Monoclinic MgHg3O2S2 from first principles

MgHg3O2S2 was modelled from Zn2OS (I-42d) by replacing Zn by Hg, then replacing 25% of the Hg by Mg in an ordered pattern.

How was it computed?
VASP relaxed the cell in r2SCAN, with PBE PAW potentials (O, Mg, S, Hg), a 520 eV cutoff, Gaussian smearing of 0.02 eV. A copy was also relaxed with the hybrid HSE06 (VASP) and the machine-learned potential MACE-MPA-0+D3(BJ).

Computing times, on virtual CPUs of a shared Intel Xeon server
Method | k-points | One run
r2SCAN (VASP) | 6×6×6 | 4.7 min on 4 CPUs
TPSS (VASP) | 6×6×6 | 8.6 min on 2 CPUs
r2SCANh (VASP) | 3×3×3 | 4.6 min on 12 CPUs
HSE06 (VASP) | 3×3×3 | 4.5 min on 16 CPUs
MACE-MPA-0+D3(BJ) | n/a | under 1 s on 1 CPU
One run is the wall time to compute the 8-atom cell from scratch, at fixed geometry with those k-points, plus any analysis of its bands, orbitals and charges, which differs between methods. Semilocal runs correct the energies, forces and stresses of HSE06 (VASP) for a coarse k-mesh, and a single run's time leaves them out.

Spin-orbit coupling is left out of the properties listed below, though the crystal holds Hg. The HSE06 k-mesh is coarse, which can put its gap about 0.1 eV off.

Where are the atoms?
The crystal is monoclinic (C2). Its primitive cell in extended XYZ format, in Å:
8
Lattice="-2.7916 2.7533 5.4619 2.6064 -2.7533 5.3697 2.7916 2.7533 -5.4619" pbc="T T T"
O 0.057 2.681 2.826
O 2.503 2.681 5.252
S 2.529 0.087 2.726
S 0.031 0.087 5.352
Mg 1.28 1.775 4.039
Hg 1.473 -1.484 6.802
Hg 1.373 1.163 -1.377
Hg 1.087 4.023 1.275

What is known of its stability?
At 0 K, PBEsol in the program VASP finds no imaginary vibration at the zone centre. Its r2SCAN energy of mixing from Hg2OS and Mg2OS in the I-42d structure is −8 meV/atom.

What does the calculation predict?
Property | r2SCAN | HSE06 | MACE-MPA-0+D3(BJ)
Band gap (eV) | 0.00 | 0.65 | n/a
Volume per atom (Å³) | 20.12 | 20.06 | 20.02
Bulk modulus (GPa) | 73 | n/a | 68
Harmonic-mean electron mass (m_e) | n/a | 0.107 | n/a
Harmonic-mean hole mass (m_e) | n/a | 0.26 | n/a
Shear modulus (GPa) | 13 | n/a | 11

It has no band gap in r2SCAN.